Crystal record: GdCo2Ga3 (Cmcm)

The starting structure is that of EuCo2Ga3 (Cmcm), with Eu replaced by Gd.

Method
VASP relaxed the atoms and the lattice in PBE+U, with PBE PAW potentials (Co, Ga_d, Gd), a 520 eV cutoff, Gaussian smearing of 0.1 eV, U = 6 eV on Gd f and 5×5×5 k-points along the computed cell's own vectors. The spins are collinear and spin–orbit coupling is left out, so no moment has an orbital part. An atom's moment is the part within a sphere round it, so the atoms' moments needn't add up to the cell's. In a test, a search of spin orders like the one below ended with antiparallel spins for three in four known antiferromagnets, and with parallel ones for seven in eight ferromagnets.

Computing times, on virtual CPUs of a shared Intel Xeon server
Method | k-points | Work | Runs | Total CPU time
PBE+U (VASP) | 5×5×5 | 1 cell of 12 atoms, relaxed | 4 | 3.1 h
A total includes any relaxation, mostly from another method's geometry, and further runs for band edges, spin states, other properties or references, whose cells and meshes can differ.

The PBE+U formation energy is against the pure elements, each relaxed by the same method, and has no fitted corrections. In a test on known compounds, such values lay typically 0.05 eV per atom from measured enthalpies, and over 0.18 in one case of ten. It doesn't show whether the crystal is stable against other compounds.

Structure
The crystal is orthorhombic (Cmcm). Its 12-atom cell in fractional coordinates:
a, b, c = 6.081, 6.081, 5.33 Å; α, β, γ = 90°, 90°, 79.16°
Co 0.7849 0.7849 0
Co 0.2151 0.2151 0.5
Co 0.2151 0.2151 0
Co 0.7849 0.7849 0.5
Ga 0.0983 0.5386 0.25
Ga 0.9017 0.4614 0.75
Ga 0.9675 0.0325 0.75
Ga 0.0325 0.9675 0.25
Ga 0.5386 0.0983 0.75
Ga 0.4614 0.9017 0.25
Gd 0.6455 0.3545 0.25
Gd 0.3545 0.6455 0.75

Spin moments in μB, in the same order of atoms:
PBE+U: −0.07 −0.07 −0.07 −0.07 0.00 0.00 0.00 0.00 0.00 0.00 6.94 6.94

Results
Net spin moment of the 12-atom cell: PBE+U gives 14.34 μB
Formation energy: PBE+U gives −0.438 eV/atom
Volume: PBE+U gives 16.13 Å³ per atom

In PBE+U the state given has parallel spins, and no gap or one of under 0.1 eV. Its spins started with sizes of 2.5 μB on Co and 7 μB on Gd. The crystal was first relaxed from a start with the spin of Gd opposed to those of the 3d metals, and two other patterns of signs were then tried at that geometry. The first state is the one given. The nearest other had antiparallel spins that cancel, and lay 8 meV per atom of Gd above it. So small a difference leaves the true order open. The relaxation kept the symmetry of the atoms and their starting spins. Any distortions of under 0.02 Å were then averaged out.